Relaxed structures: Ga5NPAs3

Films of Ga5NPAs3 with (010) faces were cut to different thicknesses. Each has the bulk's composition, and bare surfaces. Indices refer to the conventional cell of the ordered crystal (Cm). The in-plane lattice was held at the bulk's, and all atoms relaxed.

The (010) surface of Ga5NPAs3 (Cm), 3.8 Å film, relaxed in HSE06:
20
Lattice="11.3556 0.0016 0 -2.4607 9.0183 0 0 0 14.91" pbc="T T F"
As 10.018 0.509 5.914
P 5.994 5.851 6.06
As 4.661 2.172 6.236
As 0.087 4.325 6.223
Ga 9.664 2.751 6.806
Ga 5.941 8.007 6.952
Ga 4.513 4.425 7.156
Ga 7.754 5.119 7.358
N 1.105 7.771 7.449
Ga 6.709 1.915 7.455
N 8.013 3.263 7.461
Ga -0.199 6.424 7.455
Ga 3.306 0.609 7.552
Ga -2.395 8.933 7.754
Ga 1.494 3.497 7.958
Ga 2.756 7.26 8.104
As 9.108 6.682 8.674
As 4.534 8.835 8.687
P 1.546 1.341 8.851
As 3.11 5.018 8.996

The (010) surface of Ga5NPAs3 (Cm), 3.8 Å film, relaxed in PBEsol:
20
Lattice="11.3042 0.0016 0 -2.4496 8.992 0 0 0 14.91" pbc="T T F"
As 9.954 0.509 5.9
P 5.961 5.836 6.077
As 4.643 2.175 6.231
As 0.079 4.314 6.195
Ga 9.632 2.738 6.828
Ga 5.92 7.985 6.987
Ga 4.497 4.408 7.189
Ga 7.72 5.108 7.37
Ga -0.2 6.396 7.445
N 1.105 7.746 7.413
Ga 3.293 0.611 7.54
Ga 6.677 1.901 7.465
N 7.982 3.251 7.497
Ga -2.379 8.904 7.721
Ga 1.493 3.488 7.923
Ga 2.755 7.233 8.082
As 9.071 6.672 8.679
As 4.507 8.811 8.715
P 1.534 1.34 8.833
As 3.077 5.004 9.01

The (010) surface of Ga5NPAs3 (Cm), 3.8 Å film, relaxed in r2SCAN:
20
Lattice="11.3329 -0.0004 0 -2.4574 9.0123 0 0 0 14.91" pbc="T T F"
As 9.994 0.51 5.927
P 5.982 5.849 6.074
As 4.656 2.171 6.242
As 0.081 4.32 6.225
Ga 9.646 2.747 6.817
Ga 5.928 8.003 6.959
Ga 4.507 4.417 7.158
Ga 7.737 5.116 7.365
Ga -0.203 6.415 7.448
N 1.101 7.765 7.434
Ga 3.299 0.61 7.545
Ga 6.692 1.909 7.462
N 7.996 3.259 7.476
Ga -2.388 8.924 7.752
Ga 1.49 3.497 7.951
Ga 2.751 7.253 8.093
As 9.094 6.677 8.668
As 4.519 8.826 8.685
P 1.545 1.343 8.836
As 3.099 5.017 8.983

The (010) surface of Ga5NPAs3 (Cm), 5.7 Å film, relaxed in HSE06:
30
Lattice="11.3556 0.0016 0 -2.4607 9.0183 0 0 0 16.82" pbc="T T F"
As 10.006 0.641 6.156
As 5.219 2.096 6.175
As -0.07 4.139 6.182
P 6.506 5.684 6.261
Ga 4.668 4.371 6.742
Ga -0.223 6.484 6.817
N 1.144 7.758 6.82
Ga 5.999 7.905 6.75
Ga 3.403 0.597 6.862
Ga 9.323 2.858 6.925
Ga 11.032 0.187 8.41
P 1.736 1.36 8.41
Ga 6.445 2.025 8.41
N 8.077 3.238 8.41
Ga 1 3.628 8.41
As 3.002 5.032 8.41
Ga 7.491 5.174 8.41
As 9.312 6.853 8.41
Ga 2.22 7.372 8.41
As 4.36 8.602 8.41
Ga 9.323 2.858 9.895
Ga 3.403 0.597 9.958
Ga -0.223 6.484 10.003
N 1.144 7.758 10
Ga 4.668 4.371 10.078
Ga 5.999 7.905 10.07
As 5.219 2.096 10.645
As -0.07 4.139 10.638
P 6.506 5.684 10.559
As 10.006 0.641 10.665

The (010) surface of Ga5NPAs3 (Cm), 5.7 Å film, relaxed in PBEsol:
30
Lattice="11.3042 0.0016 0 -2.4496 8.992 0 0 0 16.82" pbc="T T F"
As 9.968 0.646 6.149
As 5.209 2.083 6.178
As -0.067 4.124 6.179
P 6.496 5.661 6.257
Ga 4.657 4.356 6.758
Ga -0.225 6.463 6.829
N 1.153 7.73 6.802
Ga 5.987 7.876 6.763
Ga 3.392 0.6 6.881
Ga 9.273 2.853 6.927
Ga 10.948 0.2 8.41
P 1.71 1.358 8.41
Ga 6.401 2.026 8.41
N 8.028 3.232 8.41
Ga 0.965 3.62 8.41
As 2.979 5.013 8.41
Ga 7.438 5.159 8.41
As 9.252 6.839 8.41
Ga 2.211 7.351 8.41
As 4.344 8.58 8.41
Ga 3.392 0.6 9.939
Ga 9.273 2.853 9.893
Ga -0.225 6.463 9.991
N 1.153 7.73 10.018
Ga 4.657 4.356 10.062
Ga 5.987 7.876 10.057
As 5.209 2.083 10.642
As -0.067 4.124 10.641
P 6.496 5.661 10.563
As 9.968 0.646 10.671

The (010) surface of Ga5NPAs3 (Cm), 5.7 Å film, relaxed in r2SCAN:
30
Lattice="11.3329 -0.0004 0 -2.4574 9.0123 0 0 0 16.82" pbc="T T F"
As 9.983 0.635 6.16
As 5.205 2.093 6.181
As -0.069 4.14 6.186
P 6.492 5.681 6.266
Ga 4.661 4.366 6.744
Ga -0.224 6.479 6.818
N 1.146 7.751 6.817
Ga 5.985 7.897 6.752
Ga 3.395 0.597 6.868
Ga 9.304 2.853 6.923
Ga 11.005 0.181 8.41
P 1.725 1.362 8.41
Ga 6.427 2.017 8.41
N 8.058 3.235 8.41
Ga 0.996 3.63 8.41
As 2.998 5.027 8.41
Ga 7.475 5.173 8.41
As 9.295 6.848 8.41
Ga 2.221 7.364 8.41
As 4.352 8.593 8.41
Ga 9.304 2.853 9.897
Ga 3.395 0.597 9.953
Ga -0.224 6.479 10.002
N 1.146 7.751 10.003
Ga 4.661 4.366 10.076
Ga 5.985 7.897 10.068
As 5.205 2.093 10.639
As -0.069 4.14 10.634
P 6.492 5.681 10.554
As 9.983 0.635 10.66

The (010) surface of Ga5NPAs3 (Cm), 7.6 Å film, relaxed in HSE06:
40
Lattice="11.3556 0.0016 0 -2.4607 9.0183 0 0 0 18.7301" pbc="T T F"
As 9.941 0.622 6.142
As 5.223 2.133 6.097
As -0.068 4.111 6.103
P 6.541 5.716 6.289
Ga 4.714 4.394 6.802
Ga 3.496 0.592 6.927
Ga -0.154 6.405 6.921
Ga 5.981 7.898 6.889
N 1.15 7.745 6.973
Ga 9.41 2.837 7.064
Ga 11.167 0.074 8.21
Ga 1.156 3.555 8.188
Ga 6.493 2.057 8.263
P 1.814 1.294 8.378
As 3.041 5.063 8.414
Ga 7.544 5.164 8.381
N 8.112 3.236 8.457
As 9.423 6.784 8.493
Ga 2.214 7.38 8.508
As 4.338 8.632 8.492
As 4.975 2.274 10.237
Ga 9.122 2.872 10.223
As -0.109 4.122 10.238
As 9.949 0.554 10.316
Ga 3.096 0.654 10.349
N 1.204 7.745 10.273
P 6.261 5.804 10.352
Ga 4.258 4.582 10.52
Ga -0.416 6.565 10.467
Ga 5.603 8.065 10.542
Ga 2.502 7.345 11.666
Ga 6.754 1.897 11.809
N 8.058 3.236 11.757
Ga 1.534 3.388 11.841
Ga 7.944 5.102 11.803
Ga -2.195 8.902 11.929
P 2.093 1.206 12.441
As 3.033 5.13 12.588
As -1.685 6.642 12.633
As 4.38 8.621 12.627

The (010) surface of Ga5NPAs3 (Cm), 7.6 Å film, relaxed in PBEsol:
40
Lattice="11.3042 0.0016 0 -2.4496 8.992 0 0 0 18.7301" pbc="T T F"
As 9.89 0.63 6.136
As 5.217 2.122 6.104
As -0.067 4.092 6.099
P 6.536 5.697 6.304
Ga 4.711 4.376 6.825
Ga 3.487 0.593 6.94
Ga -0.156 6.378 6.932
N 1.159 7.714 6.948
Ga 5.965 7.872 6.91
Ga 9.365 2.835 7.077
Ga 11.095 0.076 8.203
Ga 1.138 3.544 8.186
Ga 6.458 2.06 8.274
P 1.791 1.289 8.368
As 3.025 5.045 8.417
Ga 7.498 5.152 8.407
N 8.072 3.231 8.477
As 9.369 6.766 8.496
Ga 2.206 7.356 8.501
As 4.316 8.612 8.497
As 4.942 2.27 10.234
Ga 9.082 2.861 10.229
As -0.111 4.116 10.233
As 9.902 0.55 10.313
Ga 3.071 0.655 10.323
N 1.195 7.726 10.253
P 6.218 5.785 10.362
Ga 4.218 4.571 10.527
Ga -0.419 6.555 10.456
Ga 5.565 8.04 10.544
Ga 2.488 7.33 11.653
Ga 6.721 1.882 11.798
N 8.036 3.219 11.782
Ga 1.538 3.375 11.82
Ga 7.915 5.09 11.79
Ga -2.166 8.871 11.905
P 2.109 1.2 12.426
As 3.013 5.126 12.594
As -1.66 6.617 12.626
As 4.36 8.589 12.631

The (010) surface of Ga5NPAs3 (Cm), 7.6 Å film, relaxed in r2SCAN:
40
Lattice="11.3329 -0.0004 0 -2.4574 9.0123 0 0 0 18.7301" pbc="T T F"
As 5.213 2.127 6.109
As -0.068 4.11 6.115
As 9.924 0.619 6.156
P 6.529 5.712 6.299
Ga 4.707 4.386 6.799
Ga 3.485 0.591 6.93
Ga -0.158 6.402 6.922
Ga 5.971 7.891 6.889
N 1.152 7.737 6.967
Ga 9.387 2.834 7.062
Ga 11.14 0.072 8.222
Ga 1.151 3.554 8.195
Ga 6.475 2.051 8.271
P 1.806 1.295 8.374
As 3.035 5.057 8.404
Ga 7.527 5.163 8.389
N 8.094 3.233 8.464
As 9.401 6.781 8.488
Ga 2.216 7.371 8.503
As 4.331 8.624 8.486
As 4.963 2.275 10.242
Ga 9.112 2.865 10.227
As -0.107 4.118 10.244
As 9.93 0.551 10.327
Ga 3.089 0.657 10.341
N 1.199 7.739 10.266
P 6.243 5.801 10.356
Ga 4.245 4.579 10.508
Ga -0.42 6.558 10.459
Ga 5.589 8.06 10.535
Ga 2.491 7.341 11.668
Ga 6.737 1.895 11.808
N 8.047 3.231 11.763
Ga 1.533 3.385 11.841
Ga 7.923 5.097 11.8
Ga -2.188 8.893 11.931
P 2.091 1.206 12.431
As 3.028 5.125 12.574
As -1.683 6.634 12.621
As 4.37 8.616 12.615
